Relaxed structures: Pb5Se4Te

Biaxial strain was applied to Pb5Se4Te in the (0001) plane. Positive strain is tensile. Indices refer to the conventional cell of the ordered crystal (R-3m). On the cubic axes of the simpler crystal in which Se and Te aren't told apart, (0001) is of the type {111}. The atoms and the rest of the lattice relaxed, so that the only stress is the imposed one.

Pb5Se4Te (R-3m), relaxed in HSE06 (our DFT code):
{"group": "R-3m", "cell": {"a": 4.411, "c": 54.05}, "sites": [["Pb", "3a", 0, 0, 0], ["Pb", "6c", 0, 0, 0.2033], ["Pb", "6c", 0, 0, 0.3985], ["Se", "6c", 0, 0, 0.0977], ["Se", "6c", 0, 0, 0.3007], ["Te", "3b", 0, 0, 0.5]]}

Pb5Se4Te (R-3m), relaxed in LDA (VASP):
{"group": "R-3m", "cell": {"a": 4.327, "c": 52.948}, "sites": [["Pb", "3a", 0, 0, 0], ["Pb", "6c", 0, 0, 0.2036], ["Pb", "6c", 0, 0, 0.3983], ["Se", "6c", 0, 0, 0.0975], ["Se", "6c", 0, 0, 0.3008], ["Te", "3b", 0, 0, 0.5]]}

Pb5Se4Te (R-3m), relaxed in r2SCAN+rVV10 (our DFT code):
{"group": "R-3m", "cell": {"a": 4.392, "c": 53.739}, "sites": [["Pb", "3a", 0, 0, 0], ["Pb", "6c", 0, 0, 0.2034], ["Pb", "6c", 0, 0, 0.3984], ["Se", "6c", 0, 0, 0.0976], ["Se", "6c", 0, 0, 0.3008], ["Te", "3b", 0, 0, 0.5]]}

Pb5Se4Te (R-3m), relaxed in HISS+SOC (our DFT code):
{"group": "R-3m", "cell": {"a": 4.388, "c": 53.701}, "sites": [["Pb", "3a", 0, 0, 0], ["Pb", "6c", 0, 0, 0.2033], ["Pb", "6c", 0, 0, 0.3984], ["Se", "6c", 0, 0, 0.0977], ["Se", "6c", 0, 0, 0.3008], ["Te", "3b", 0, 0, 0.5]]}

Pb5Se4Te (R-3m), -2% biaxial strain in the (0001) plane, relaxed in HSE06 (our DFT code):
{"group": "R-3m", "cell": {"a": 4.323, "c": 55.13}, "sites": [["Pb", "3a", 0, 0, 0], ["Pb", "6c", 0, 0, 0.2032], ["Pb", "6c", 0, 0, 0.3985], ["Se", "6c", 0, 0, 0.0978], ["Se", "6c", 0, 0, 0.3007], ["Te", "3b", 0, 0, 0.5]]}

Pb5Se4Te (R-3m), -2% biaxial strain in the (0001) plane, relaxed in PBEsol (our DFT code):
{"group": "R-3m", "cell": {"a": 4.275, "c": 54.573}, "sites": [["Pb", "3a", 0, 0, 0], ["Pb", "6c", 0, 0, 0.2034], ["Pb", "6c", 0, 0, 0.3984], ["Se", "6c", 0, 0, 0.0977], ["Se", "6c", 0, 0, 0.3008], ["Te", "3b", 0, 0, 0.5]]}

Pb5Se4Te (R-3m), -2% biaxial strain in the (0001) plane, relaxed in r2SCAN (our DFT code):
{"group": "R-3m", "cell": {"a": 4.33, "c": 55.209}, "sites": [["Pb", "3a", 0, 0, 0], ["Pb", "6c", 0, 0, 0.2033], ["Pb", "6c", 0, 0, 0.3984], ["Se", "6c", 0, 0, 0.0977], ["Se", "6c", 0, 0, 0.3008], ["Te", "3b", 0, 0, 0.5]]}

Pb5Se4Te (R-3m), -2% biaxial strain in the (0001) plane, relaxed in HISS+SOC (our DFT code):
{"group": "R-3m", "cell": {"a": 4.298, "c": 54.853}, "sites": [["Pb", "3a", 0, 0, 0], ["Pb", "6c", 0, 0, 0.2032], ["Pb", "6c", 0, 0, 0.3984], ["Se", "6c", 0, 0, 0.0977], ["Se", "6c", 0, 0, 0.3008], ["Te", "3b", 0, 0, 0.5]]}

Pb5Se4Te (R-3m), -1% biaxial strain in the (0001) plane, relaxed in HSE06 (our DFT code):
{"group": "R-3m", "cell": {"a": 4.367, "c": 54.589}, "sites": [["Pb", "3a", 0, 0, 0], ["Pb", "6c", 0, 0, 0.2033], ["Pb", "6c", 0, 0, 0.3985], ["Se", "6c", 0, 0, 0.0978], ["Se", "6c", 0, 0, 0.3007], ["Te", "3b", 0, 0, 0.5]]}

Pb5Se4Te (R-3m), -1% biaxial strain in the (0001) plane, relaxed in PBEsol (our DFT code):
{"group": "R-3m", "cell": {"a": 4.319, "c": 53.992}, "sites": [["Pb", "3a", 0, 0, 0], ["Pb", "6c", 0, 0, 0.2034], ["Pb", "6c", 0, 0, 0.3984], ["Se", "6c", 0, 0, 0.0976], ["Se", "6c", 0, 0, 0.3008], ["Te", "3b", 0, 0, 0.5]]}

Pb5Se4Te (R-3m), -1% biaxial strain in the (0001) plane, relaxed in r2SCAN (our DFT code):
{"group": "R-3m", "cell": {"a": 4.375, "c": 54.648}, "sites": [["Pb", "3a", 0, 0, 0], ["Pb", "6c", 0, 0, 0.2033], ["Pb", "6c", 0, 0, 0.3984], ["Se", "6c", 0, 0, 0.0977], ["Se", "6c", 0, 0, 0.3008], ["Te", "3b", 0, 0, 0.5]]}

Pb5Se4Te (R-3m), -1% biaxial strain in the (0001) plane, relaxed in HISS+SOC (our DFT code):
{"group": "R-3m", "cell": {"a": 4.342, "c": 54.281}, "sites": [["Pb", "3a", 0, 0, 0], ["Pb", "6c", 0, 0, 0.2033], ["Pb", "6c", 0, 0, 0.3984], ["Se", "6c", 0, 0, 0.0977], ["Se", "6c", 0, 0, 0.3008], ["Te", "3b", 0, 0, 0.5]]}

Pb5Se4Te (R-3m), +1% biaxial strain in the (0001) plane, relaxed in HSE06 (our DFT code):
{"group": "R-3m", "cell": {"a": 4.455, "c": 53.504}, "sites": [["Pb", "3a", 0, 0, 0], ["Pb", "6c", 0, 0, 0.2033], ["Pb", "6c", 0, 0, 0.3984], ["Se", "6c", 0, 0, 0.0977], ["Se", "6c", 0, 0, 0.3008], ["Te", "3b", 0, 0, 0.5]]}

Pb5Se4Te (R-3m), +1% biaxial strain in the (0001) plane, relaxed in PBEsol (our DFT code):
{"group": "R-3m", "cell": {"a": 4.406, "c": 52.823}, "sites": [["Pb", "3a", 0, 0, 0], ["Pb", "6c", 0, 0, 0.2035], ["Pb", "6c", 0, 0, 0.3983], ["Se", "6c", 0, 0, 0.0976], ["Se", "6c", 0, 0, 0.3008], ["Te", "3b", 0, 0, 0.5]]}

Pb5Se4Te (R-3m), +1% biaxial strain in the (0001) plane, relaxed in r2SCAN (our DFT code):
{"group": "R-3m", "cell": {"a": 4.463, "c": 53.524}, "sites": [["Pb", "3a", 0, 0, 0], ["Pb", "6c", 0, 0, 0.2034], ["Pb", "6c", 0, 0, 0.3984], ["Se", "6c", 0, 0, 0.0976], ["Se", "6c", 0, 0, 0.3008], ["Te", "3b", 0, 0, 0.5]]}

Pb5Se4Te (R-3m), +1% biaxial strain in the (0001) plane, relaxed in HISS+SOC (our DFT code):
{"group": "R-3m", "cell": {"a": 4.43, "c": 53.199}, "sites": [["Pb", "3a", 0, 0, 0], ["Pb", "6c", 0, 0, 0.2034], ["Pb", "6c", 0, 0, 0.3984], ["Se", "6c", 0, 0, 0.0977], ["Se", "6c", 0, 0, 0.3008], ["Te", "3b", 0, 0, 0.5]]}

Pb5Se4Te (R-3m), +2% biaxial strain in the (0001) plane, relaxed in HSE06 (our DFT code):
{"group": "R-3m", "cell": {"a": 4.499, "c": 52.958}, "sites": [["Pb", "3a", 0, 0, 0], ["Pb", "6c", 0, 0, 0.2034], ["Pb", "6c", 0, 0, 0.3984], ["Se", "6c", 0, 0, 0.0977], ["Se", "6c", 0, 0, 0.3008], ["Te", "3b", 0, 0, 0.5]]}

Pb5Se4Te (R-3m), +2% biaxial strain in the (0001) plane, relaxed in PBEsol (our DFT code):
{"group": "R-3m", "cell": {"a": 4.45, "c": 52.233}, "sites": [["Pb", "3a", 0, 0, 0], ["Pb", "6c", 0, 0, 0.2036], ["Pb", "6c", 0, 0, 0.3983], ["Se", "6c", 0, 0, 0.0976], ["Se", "6c", 0, 0, 0.3008], ["Te", "3b", 0, 0, 0.5]]}

Pb5Se4Te (R-3m), +2% biaxial strain in the (0001) plane, relaxed in r2SCAN (our DFT code):
{"group": "R-3m", "cell": {"a": 4.507, "c": 52.957}, "sites": [["Pb", "3a", 0, 0, 0], ["Pb", "6c", 0, 0, 0.2035], ["Pb", "6c", 0, 0, 0.3983], ["Se", "6c", 0, 0, 0.0976], ["Se", "6c", 0, 0, 0.3008], ["Te", "3b", 0, 0, 0.5]]}

Pb5Se4Te (R-3m), +2% biaxial strain in the (0001) plane, relaxed in LDA (VASP):
{"group": "R-3m", "cell": {"a": 4.413, "c": 51.739}, "sites": [["Pb", "3a", 0, 0, 0], ["Pb", "6c", 0, 0, 0.2037], ["Pb", "6c", 0, 0, 0.3982], ["Se", "6c", 0, 0, 0.0975], ["Se", "6c", 0, 0, 0.3008], ["Te", "3b", 0, 0, 0.5]]}

Pb5Se4Te (R-3m), +2% biaxial strain in the (0001) plane, relaxed in r2SCAN+rVV10 (our DFT code):
{"group": "R-3m", "cell": {"a": 4.479, "c": 52.574}, "sites": [["Pb", "3a", 0, 0, 0], ["Pb", "6c", 0, 0, 0.2035], ["Pb", "6c", 0, 0, 0.3983], ["Se", "6c", 0, 0, 0.0975], ["Se", "6c", 0, 0, 0.3008], ["Te", "3b", 0, 0, 0.5]]}

Pb5Se4Te (R-3m), +2% biaxial strain in the (0001) plane, relaxed in HISS+SOC (our DFT code):
{"group": "R-3m", "cell": {"a": 4.474, "c": 52.656}, "sites": [["Pb", "3a", 0, 0, 0], ["Pb", "6c", 0, 0, 0.2034], ["Pb", "6c", 0, 0, 0.3984], ["Se", "6c", 0, 0, 0.0976], ["Se", "6c", 0, 0, 0.3008], ["Te", "3b", 0, 0, 0.5]]}

Pb5Se4Te (R-3m), +2% biaxial strain in the (0001) plane, other dimensions held, relaxed in HSE06 (our DFT code):
{"group": "R-3m", "cell": {"a": 4.499, "c": 54.042}, "sites": [["Pb", "3a", 0, 0, 0], ["Pb", "6c", 0, 0, 0.2033], ["Pb", "6c", 0, 0, 0.3985], ["Se", "6c", 0, 0, 0.0977], ["Se", "6c", 0, 0, 0.3007], ["Te", "3b", 0, 0, 0.5]]}

Pb5Se4Te (R-3m), +2% biaxial strain in the (0001) plane, other dimensions held, relaxed in PBEsol (our DFT code):
{"group": "R-3m", "cell": {"a": 4.45, "c": 53.408}, "sites": [["Pb", "3a", 0, 0, 0], ["Pb", "6c", 0, 0, 0.2035], ["Pb", "6c", 0, 0, 0.3984], ["Se", "6c", 0, 0, 0.0976], ["Se", "6c", 0, 0, 0.3008], ["Te", "3b", 0, 0, 0.5]]}

Pb5Se4Te (R-3m), +2% biaxial strain in the (0001) plane, other dimensions held, relaxed in r2SCAN (our DFT code):
{"group": "R-3m", "cell": {"a": 4.507, "c": 54.087}, "sites": [["Pb", "3a", 0, 0, 0], ["Pb", "6c", 0, 0, 0.2034], ["Pb", "6c", 0, 0, 0.3984], ["Se", "6c", 0, 0, 0.0976], ["Se", "6c", 0, 0, 0.3008], ["Te", "3b", 0, 0, 0.5]]}

Pb5Se4Te (R-3m), +2% biaxial strain in the (0001) plane, other dimensions held, relaxed in HISS+SOC (our DFT code):
{"group": "R-3m", "cell": {"a": 4.474, "c": 53.75}, "sites": [["Pb", "3a", 0, 0, 0], ["Pb", "6c", 0, 0, 0.2033], ["Pb", "6c", 0, 0, 0.3984], ["Se", "6c", 0, 0, 0.0977], ["Se", "6c", 0, 0, 0.3008], ["Te", "3b", 0, 0, 0.5]]}
